Relaxed structures: Cu2CdSnS2Se2

In Cu2CdSnS2Se2, one Sn atom in 4 was replaced by Ga, Pb or Bi. All runs used one cell of 32 atoms, in which the atoms and the lattice relaxed.

Cu2CdSnS2Se2 (Fmm2), relaxed in r2SCAN+rVV10:
{"group": "Fmm2", "cell": {"a": 8.037, "b": 8.045, "c": 11.128}, "sites": [["Cd", "4a", 0, 0, 0.2289], ["Cu", "8b", 0.25, 0.25, 0.001], ["S", "8d", 0.2395, 0, 0.5983], ["Se", "8c", 0, 0.247, 0.879], ["Sn", "4a", 0, 0, 0.7357]]}

Cu2CdSnS2Se2 (Fmm2), relaxed in HISS:
{"group": "Fmm2", "cell": {"a": 8.053, "b": 8.111, "c": 11.182}, "sites": [["Cd", "4a", 0, 0, 0.2298], ["Cu", "8b", 0.25, 0.25, 0.0002], ["S", "8d", 0.2367, 0, 0.6033], ["Se", "8c", 0, 0.2444, 0.8743], ["Sn", "4a", 0, 0, 0.7361]]}

Ga substituting for Sn in Cu2CdSnS2Se2 (Fmm2), 1 in 4, relaxed in r2SCAN:
{"group": "Imm2", "cell": {"a": 7.997, "b": 16.076, "c": 11.164}, "sites": [["Cd", "2a", 0, 0, 0.7294], ["Cd", "2b", 0, 0.5, 0.7248], ["Cd", "4d", 0, 0.2472, 0.2324], ["Cu", "8e", 0.2453, 0.1241, 0.4956], ["Cu", "8e", 0.2486, 0.1232, 0.005], ["Ga", "2a", 0, 0, 0.2338], ["S", "4c", 0.2292, 0, 0.1073], ["S", "4c", 0.2392, 0.5, 0.0981], ["S", "8e", 0.24, 0.2489, 0.5981], ["Se", "4d", 0, 0.1166, 0.3705], ["Se", "4d", 0, 0.1263, 0.88], ["Se", "4d", 0, 0.3736, 0.8783], ["Se", "4d", 0, 0.3763, 0.3809], ["Sn", "2b", 0, 0.5, 0.2372], ["Sn", "4d", 0, 0.2496, 0.7352]]}

Ga substituting for Sn in Cu2CdSnS2Se2 (Fmm2), 1 in 4, relaxed in PBEsol:
{"group": "Imm2", "cell": {"a": 7.921, "b": 15.919, "c": 11.113}, "sites": [["Cd", "2a", 0, 0, 0.7291], ["Cd", "2b", 0, 0.5, 0.7249], ["Cd", "4d", 0, 0.2476, 0.2321], ["Cu", "8e", 0.2455, 0.1242, 0.4962], ["Cu", "8e", 0.2488, 0.1234, 0.0048], ["Ga", "2a", 0, 0, 0.2338], ["S", "4c", 0.2307, 0, 0.1058], ["S", "4c", 0.2413, 0.5, 0.0961], ["S", "8e", 0.2421, 0.2489, 0.5963], ["Se", "4d", 0, 0.1174, 0.3717], ["Se", "4d", 0, 0.1252, 0.8818], ["Se", "4d", 0, 0.3747, 0.88], ["Se", "4d", 0, 0.3752, 0.3828], ["Sn", "2b", 0, 0.5, 0.2372], ["Sn", "4d", 0, 0.2496, 0.7354]]}

Ga substituting for Sn in Cu2CdSnS2Se2 (Fmm2), 1 in 4, relaxed in r2SCAN+rVV10:
{"group": "Imm2", "cell": {"a": 7.957, "b": 16.008, "c": 11.107}, "sites": [["Cd", "2a", 0, 0, 0.7291], ["Cd", "2b", 0, 0.5, 0.7242], ["Cd", "4d", 0, 0.2473, 0.2322], ["Cu", "8e", 0.2453, 0.1241, 0.4958], ["Cu", "8e", 0.2487, 0.1233, 0.0052], ["Ga", "2a", 0, 0, 0.2339], ["S", "4c", 0.2291, 0, 0.1069], ["S", "4c", 0.2393, 0.5, 0.0976], ["S", "8e", 0.2402, 0.2488, 0.5976], ["Se", "4d", 0, 0.1167, 0.3706], ["Se", "4d", 0, 0.1261, 0.8804], ["Se", "4d", 0, 0.3739, 0.8785], ["Se", "4d", 0, 0.376, 0.3814], ["Sn", "2b", 0, 0.5, 0.2375], ["Sn", "4d", 0, 0.2496, 0.7355]]}

Ga substituting for Sn in Cu2CdSnS2Se2 (Fmm2), 1 in 4, relaxed in HSE06:
{"group": "Imm2", "cell": {"a": 8.028, "b": 16.182, "c": 11.204}, "sites": [["Cd", "2a", 0, 0, 0.7301], ["Cd", "2b", 0, 0.5, 0.7253], ["Cd", "4d", 0, 0.2465, 0.2333], ["Cu", "8e", 0.2451, 0.1245, 0.4957], ["Cu", "8e", 0.2493, 0.1226, 0.0041], ["Ga", "2a", 0, 0, 0.2336], ["S", "4c", 0.2293, 0, 0.1088], ["S", "4c", 0.2377, 0.5, 0.1011], ["S", "8e", 0.2387, 0.2493, 0.6011], ["Se", "4d", 0, 0.1162, 0.3694], ["Se", "4d", 0, 0.1273, 0.8769], ["Se", "4d", 0, 0.3728, 0.8757], ["Se", "4d", 0, 0.3768, 0.3773], ["Sn", "2b", 0, 0.5, 0.2371], ["Sn", "4d", 0, 0.2498, 0.7353]]}

Pb substituting for Sn in Cu2CdSnS2Se2 (Fmm2), 1 in 4, relaxed in r2SCAN:
{"group": "Imm2", "cell": {"a": 8.102, "b": 16.19, "c": 11.238}, "sites": [["Cd", "2a", 0, 0, 0.729], ["Cd", "2b", 0, 0.5, 0.7274], ["Cd", "4d", 0, 0.2475, 0.2303], ["Cu", "8e", 0.2471, 0.3758, 0.4981], ["Cu", "8e", 0.2496, 0.3732, 0.0031], ["Pb", "2a", 0, 0, 0.2367], ["S", "4c", 0.2389, 0.5, 0.099], ["S", "4c", 0.2493, 0, 0.091], ["S", "8e", 0.2401, 0.252, 0.6001], ["Se", "4d", 0, 0.1274, 0.8775], ["Se", "4d", 0, 0.1277, 0.3884], ["Se", "4d", 0, 0.3739, 0.8794], ["Se", "4d", 0, 0.376, 0.375], ["Sn", "2b", 0, 0.5, 0.2345], ["Sn", "4d", 0, 0.2511, 0.7359]]}

Pb substituting for Sn in Cu2CdSnS2Se2 (Fmm2), 1 in 4, relaxed in PBEsol:
{"group": "Imm2", "cell": {"a": 8.031, "b": 16.034, "c": 11.171}, "sites": [["Cd", "2a", 0, 0, 0.7289], ["Cd", "2b", 0, 0.5, 0.727], ["Cd", "4d", 0, 0.2477, 0.2299], ["Cu", "8e", 0.2478, 0.3753, 0.498], ["Cu", "8e", 0.2489, 0.3737, 0.0028], ["Pb", "2a", 0, 0, 0.2369], ["S", "4c", 0.241, 0.5, 0.0974], ["S", "4c", 0.2499, 0.5, 0.5899], ["S", "8e", 0.2423, 0.2516, 0.5982], ["Se", "4d", 0, 0.1262, 0.8795], ["Se", "4d", 0, 0.1284, 0.3894], ["Se", "4d", 0, 0.3748, 0.3775], ["Se", "4d", 0, 0.375, 0.8811], ["Sn", "2b", 0, 0.5, 0.2351], ["Sn", "4d", 0, 0.251, 0.7358]]}

Pb substituting for Sn in Cu2CdSnS2Se2 (Fmm2), 1 in 4, relaxed in r2SCAN+rVV10:
{"group": "Imm2", "cell": {"a": 8.06, "b": 16.119, "c": 11.179}, "sites": [["Cd", "2a", 0, 0, 0.7287], ["Cd", "2b", 0, 0.5, 0.7271], ["Cd", "4d", 0, 0.2474, 0.2299], ["Cu", "8e", 0.2473, 0.3756, 0.498], ["Cu", "8e", 0.2492, 0.3733, 0.0033], ["Pb", "2a", 0, 0, 0.2369], ["S", "4c", 0.2391, 0.5, 0.0987], ["S", "4c", 0.249, 0, 0.0907], ["S", "8e", 0.2403, 0.252, 0.5996], ["Se", "4d", 0, 0.1271, 0.8779], ["Se", "4d", 0, 0.1278, 0.3886], ["Se", "4d", 0, 0.3741, 0.8797], ["Se", "4d", 0, 0.3756, 0.3753], ["Sn", "2b", 0, 0.5, 0.2349], ["Sn", "4d", 0, 0.2511, 0.736]]}

Pb substituting for Sn in Cu2CdSnS2Se2 (Fmm2), 1 in 4, relaxed in HSE06:
{"group": "Imm2", "cell": {"a": 8.109, "b": 16.301, "c": 11.276}, "sites": [["Cd", "2a", 0, 0, 0.73], ["Cd", "2b", 0, 0.5, 0.7278], ["Cd", "4d", 0, 0.2494, 0.2299], ["Cu", "8e", 0.2482, 0.3755, 0.4982], ["Cu", "8e", 0.2492, 0.3738, 0.002], ["Pb", "2a", 0, 0, 0.238], ["S", "4c", 0.2371, 0.5, 0.1023], ["S", "4c", 0.2439, 0, 0.0963], ["S", "8e", 0.2377, 0.2513, 0.6028], ["Se", "4d", 0, 0.1265, 0.3824], ["Se", "4d", 0, 0.1281, 0.8747], ["Se", "4d", 0, 0.3731, 0.8756], ["Se", "4d", 0, 0.3773, 0.3736], ["Sn", "2b", 0, 0.5, 0.2353], ["Sn", "4d", 0, 0.2509, 0.7363]]}

Pb substituting for Sn in Cu2CdSnS2Se2 (Fmm2), 1 in 4, relaxed in HISS:
{"group": "Imm2", "cell": {"a": 8.064, "b": 16.243, "c": 11.227}, "sites": [["Cd", "2a", 0, 0, 0.7301], ["Cd", "2b", 0, 0.5, 0.7281], ["Cd", "4d", 0, 0.2498, 0.2297], ["Cu", "8e", 0.2485, 0.3753, 0.4984], ["Cu", "8e", 0.2491, 0.3741, 0.0017], ["Pb", "2a", 0, 0, 0.238], ["S", "4c", 0.2366, 0.5, 0.1035], ["S", "4c", 0.2426, 0, 0.0981], ["S", "8e", 0.2369, 0.251, 0.604], ["Se", "4d", 0, 0.126, 0.3801], ["Se", "4d", 0, 0.1283, 0.8736], ["Se", "4d", 0, 0.3728, 0.8743], ["Se", "4d", 0, 0.3777, 0.3727], ["Sn", "2b", 0, 0.5, 0.2356], ["Sn", "4d", 0, 0.2507, 0.7364]]}

Bi substituting for Sn in Cu2CdSnS2Se2 (Fmm2), 1 in 4, spin-polarized, relaxed in r2SCAN:
{"group": "Imm2", "cell": {"a": 8.123, "b": 16.18, "c": 11.276}, "sites": [["Bi", "2a", 0, 0, 0.2326], ["Cd", "2a", 0, 0, 0.729], ["Cd", "2b", 0, 0.5, 0.7284], ["Cd", "4d", 0, 0.2451, 0.2313], ["Cu", "8e", 0.2464, 0.3751, 0.4963], ["Cu", "8e", 0.2477, 0.3733, 0.0044], ["S", "4c", 0.2385, 0.5, 0.1001], ["S", "4c", 0.2416, 0.5, 0.5866], ["S", "8e", 0.2408, 0.2525, 0.6009], ["Se", "4d", 0, 0.1275, 0.8773], ["Se", "4d", 0, 0.1277, 0.3924], ["Se", "4d", 0, 0.3739, 0.8803], ["Se", "4d", 0, 0.3746, 0.3729], ["Sn", "2b", 0, 0.5, 0.2354], ["Sn", "4d", 0, 0.2515, 0.7356]]}

Bi substituting for Sn in Cu2CdSnS2Se2 (Fmm2), 1 in 4, spin-polarized, relaxed in PBEsol:
{"group": "Imm2", "cell": {"a": 8.042, "b": 16.008, "c": 11.229}, "sites": [["Bi", "2a", 0, 0, 0.2324], ["Cd", "2a", 0, 0, 0.7289], ["Cd", "2b", 0, 0.5, 0.7288], ["Cd", "4d", 0, 0.245, 0.2311], ["Cu", "8e", 0.247, 0.3737, 0.0046], ["Cu", "8e", 0.2472, 0.3747, 0.4961], ["S", "4c", 0.2398, 0.5, 0.5856], ["S", "4c", 0.2405, 0.5, 0.0986], ["S", "8e", 0.2435, 0.2523, 0.5989], ["Se", "4d", 0, 0.1263, 0.8792], ["Se", "4d", 0, 0.1283, 0.3934], ["Se", "4d", 0, 0.3733, 0.3752], ["Se", "4d", 0, 0.3749, 0.8821], ["Sn", "2b", 0, 0.5, 0.2361], ["Sn", "4d", 0, 0.2514, 0.7352]]}

Bi substituting for Sn in Cu2CdSnS2Se2 (Fmm2), 1 in 4, spin-polarized, relaxed in r2SCAN+rVV10:
{"group": "Imm2", "cell": {"a": 8.081, "b": 16.107, "c": 11.217}, "sites": [["Bi", "2a", 0, 0, 0.2322], ["Cd", "2a", 0, 0, 0.7286], ["Cd", "2b", 0, 0.5, 0.7289], ["Cd", "4d", 0, 0.2446, 0.2309], ["Cu", "8e", 0.2465, 0.3749, 0.496], ["Cu", "8e", 0.2473, 0.3733, 0.0049], ["S", "4c", 0.2386, 0.5, 0.0999], ["S", "4c", 0.2408, 0.5, 0.586], ["S", "8e", 0.241, 0.2526, 0.6005], ["Se", "4d", 0, 0.1272, 0.8776], ["Se", "4d", 0, 0.1275, 0.3929], ["Se", "4d", 0, 0.374, 0.8809], ["Se", "4d", 0, 0.3741, 0.373], ["Sn", "2b", 0, 0.5, 0.2359], ["Sn", "4d", 0, 0.2515, 0.7357]]}
